Relaxed structures: La4PtSeS2

One point defect at a time was put into La4PtSeS2: S vacancy (site 1 of 2); S vacancy (site 2 of 2); La vacancy (next to 1 Pt, 3 S and 2 Se). The perfect cell has 32 atoms. Its lattice was held, and the atoms relaxed.

A neutral S vacancy (site 1 of 2) in La4PtSeS2 (P2/m), 32-atom cell, relaxed in r2SCAN:
{"group": "C2/m", "cell": {"a": 14.805, "b": 16.697, "c": 8.537, "beta": 124.76}, "sites": [["La", "4i", 0.2478, 0, 0.2389], ["La", "4i", 0.248, 0.5, 0.2408], ["La", "8j", 0.0034, 0.1254, 0.2452], ["La", "8j", 0.0063, 0.375, 0.2483], ["La", "8j", 0.2467, 0.25, 0.2383], ["Pt", "8j", 0.2466, 0.3757, 0.9988], ["S", "2a", 0, 0, 0], ["S", "4g", 0, 0.2502, 0], ["S", "8j", 0.2471, 0.1256, 0.4953], ["Se", "2c", 0, 0, 0.5], ["Se", "2d", 0, 0.5, 0.5], ["Se", "4h", 0, 0.2512, 0.5]]}

A neutral S vacancy (site 1 of 2) in La4PtSeS2 (P2/m), 32-atom cell, relaxed in PBEsol:
{"group": "C2/m", "cell": {"a": 14.559, "b": 16.484, "c": 8.414, "beta": 125.0}, "sites": [["La", "4i", 0.2472, 0, 0.244], ["La", "4i", 0.2486, 0.5, 0.2463], ["La", "8j", 0.0038, 0.1257, 0.2454], ["La", "8j", 0.0062, 0.3744, 0.2493], ["La", "8j", 0.2465, 0.2499, 0.2441], ["Pt", "8j", 0.2466, 0.3758, 0.9991], ["S", "2a", 0, 0, 0], ["S", "4g", 0, 0.2506, 0], ["S", "8j", 0.2479, 0.1252, 0.4967], ["Se", "2c", 0, 0, 0.5], ["Se", "2d", 0, 0.5, 0.5], ["Se", "4h", 0, 0.2512, 0.5]]}

A neutral S vacancy (site 2 of 2) in La4PtSeS2 (P2/m), 32-atom cell, relaxed in r2SCAN:
{"group": "C2/m", "cell": {"a": 14.805, "b": 16.697, "c": 8.537, "beta": 124.76}, "sites": [["La", "4i", 0.2452, 0.5, 0.753], ["La", "4i", 0.2473, 0.5, 0.2377], ["La", "8j", 0.003, 0.3742, 0.7583], ["La", "8j", 0.0036, 0.1279, 0.768], ["La", "8j", 0.2441, 0.2489, 0.7523], ["Pt", "2a", 0, 0, 0], ["Pt", "2b", 0, 0.5, 0], ["Pt", "4g", 0, 0.2494, 0], ["S", "2d", 0, 0.5, 0.5], ["S", "4h", 0, 0.2507, 0.5], ["S", "8j", 0.25, 0.375, 0.9996], ["Se", "8j", 0.2493, 0.1246, 0.4999]]}

A neutral S vacancy (site 2 of 2) in La4PtSeS2 (P2/m), 32-atom cell, relaxed in PBEsol:
{"group": "C2/m", "cell": {"a": 14.559, "b": 16.484, "c": 8.414, "beta": 125.0}, "sites": [["La", "4i", 0.2442, 0.5, 0.7521], ["La", "4i", 0.2471, 0.5, 0.2372], ["La", "8j", 0.0032, 0.374, 0.7521], ["La", "8j", 0.004, 0.1275, 0.763], ["La", "8j", 0.244, 0.249, 0.752], ["Pt", "2a", 0, 0, 0], ["Pt", "2b", 0, 0.5, 0], ["Pt", "4g", 0, 0.2491, 0], ["S", "2d", 0, 0.5, 0.5], ["S", "4h", 0, 0.2501, 0.5], ["S", "8j", 0.25, 0.3751, 0.9998], ["Se", "8j", 0.2492, 0.1245, 0.4999]]}

A neutral La vacancy (next to 1 Pt, 3 S and 2 Se) in La4PtSeS2 (P2/m), 32-atom cell, relaxed in r2SCAN:
31
Lattice="-4.8947 0 -6.9942 7.4022 8.3486 -0.0285 7.4022 -8.3486 -0.0285" pbc="T T T"
S 6.219 -2.118 -6.987
S 6.219 2.118 -6.987
Pt 2.386 0 -6.944
La 3.747 -2.116 -5.363
La 3.747 2.116 -5.363
La 3.703 -6.292 -5.33
La 7.362 -4.201 -5.303
La 0.017 0 -5.338
La 7.336 0 -5.319
La 7.362 4.201 -5.303
La 3.703 6.292 -5.33
S -2.31 0 -3.596
S 4.964 0 -3.553
S 4.928 -4.197 -3.515
Se 1.27 -2.091 -3.499
Se 8.642 -2.065 -3.53
Se 1.27 2.091 -3.499
Se 8.642 2.065 -3.53
S 4.928 4.197 -3.515
La 9.938 -4.13 -1.751
La 2.595 0 -1.752
La 9.938 4.13 -1.751
La 6.151 -6.296 -1.694
La 6.19 -2.118 -1.736
La 6.19 2.118 -1.736
La 6.151 6.296 -1.694
Pt 14.795 0 -0.062
Pt 7.402 -4.18 -0.036
S 3.7 -2.099 -0.029
S 3.7 2.099 -0.029
Pt 7.402 4.18 -0.036

A neutral La vacancy (next to 1 Pt, 3 S and 2 Se) in La4PtSeS2 (P2/m), 32-atom cell, relaxed in PBEsol:
31
Lattice="-4.8331 0 -6.8879 7.2795 8.2419 -0.0074 7.2795 -8.2419 -0.0074" pbc="T T T"
S 6.096 -2.084 -6.866
Pt 2.403 0 -6.871
S 6.096 2.084 -6.866
La 0.017 0 -5.257
La 3.654 -6.207 -5.195
La 7.215 -4.138 -5.18
La 3.688 -2.071 -5.226
La 7.194 0 -5.207
La 3.688 2.071 -5.226
La 7.215 4.138 -5.18
La 3.654 6.207 -5.195
S -2.287 0 -3.538
S 4.866 0 -3.473
S 4.834 -4.14 -3.44
Se 1.229 -2.061 -3.434
Se 8.504 -2.022 -3.434
Se 8.504 2.022 -3.434
Se 1.229 2.061 -3.434
S 4.834 4.14 -3.44
La 6.016 -6.209 -1.684
La 2.489 -4.152 -1.687
La 6.051 -2.072 -1.715
La 2.544 0 -1.713
La 6.051 2.072 -1.715
La 2.489 4.152 -1.687
La 6.016 6.209 -1.684
Pt 7.272 -4.13 -0.011
S 3.636 -2.07 -0.009
Pt 14.545 0 -0.019
S 3.636 2.07 -0.009
Pt 7.272 4.13 -0.011
